Relaxed structures: W2MoO9

Biaxial strain was applied to W2MoO9 in the (001) plane. Positive strain is tensile. Indices refer to the conventional cell of the ordered crystal (Cmmm). On the hexagonal axes of the simpler crystal in which Mo and W aren't told apart, (001) is of the type {0001}. The atoms and the rest of the lattice relaxed, so that the only stress is the imposed one.

W2MoO9 (Cmmm), unstable to distortion according to a learned potential, relaxed in PBEsol (VASP):
{"group": "Cmmm", "cell": {"a": 7.407, "b": 12.797, "c": 3.803}, "sites": [["Mo", "2b", 0, 0.5, 0], ["O", "2c", 0, 0.5, 0.5], ["O", "4f", 0.25, 0.25, 0.5], ["O", "4i", 0, 0.2142, 0], ["O", "8p", 0.1769, 0.3928, 0], ["W", "4e", 0.25, 0.25, 0]]}

W2MoO9 (Cmmm), +1.5% biaxial strain in the (001) plane, relaxed in PBEsol (VASP):
{"group": "Cmmm", "cell": {"a": 7.518, "b": 12.989, "c": 3.796}, "sites": [["Mo", "2b", 0, 0.5, 0], ["O", "2c", 0, 0.5, 0.5], ["O", "4f", 0.25, 0.25, 0.5], ["O", "4i", 0, 0.2165, 0], ["O", "8p", 0.1739, 0.3917, 0], ["W", "4e", 0.25, 0.25, 0]]}

W2MoO9 (Cmmm), +3% biaxial strain in the (001) plane, relaxed in PBEsol (VASP):
{"group": "Cmmm", "cell": {"a": 7.629, "b": 13.181, "c": 3.79}, "sites": [["Mo", "2b", 0, 0.5, 0], ["O", "2c", 0, 0.5, 0.5], ["O", "4f", 0.25, 0.25, 0.5], ["O", "4i", 0, 0.2185, 0], ["O", "8p", 0.1713, 0.3907, 0], ["W", "4e", 0.25, 0.25, 0]]}

W2MoO9 (Cmmm), +4.5% biaxial strain in the (001) plane, relaxed in PBEsol (VASP):
{"group": "Cmmm", "cell": {"a": 7.741, "b": 13.373, "c": 3.784}, "sites": [["Mo", "2b", 0, 0.5, 0], ["O", "2c", 0, 0.5, 0.5], ["O", "4f", 0.25, 0.25, 0.5], ["O", "4i", 0, 0.2202, 0], ["O", "8p", 0.1691, 0.3898, 0], ["W", "4e", 0.25, 0.25, 0]]}

W2MoO9 (Cmmm), +4.5% biaxial strain in the (001) plane, other dimensions held, relaxed in PBEsol (VASP):
{"group": "Cmmm", "cell": {"a": 7.741, "b": 13.373, "c": 3.803}, "sites": [["Mo", "2b", 0, 0.5, 0], ["O", "2c", 0, 0.5, 0.5], ["O", "4f", 0.25, 0.25, 0.5], ["O", "4i", 0, 0.2203, 0], ["O", "8p", 0.169, 0.3897, 0], ["W", "4e", 0.25, 0.25, 0]]}
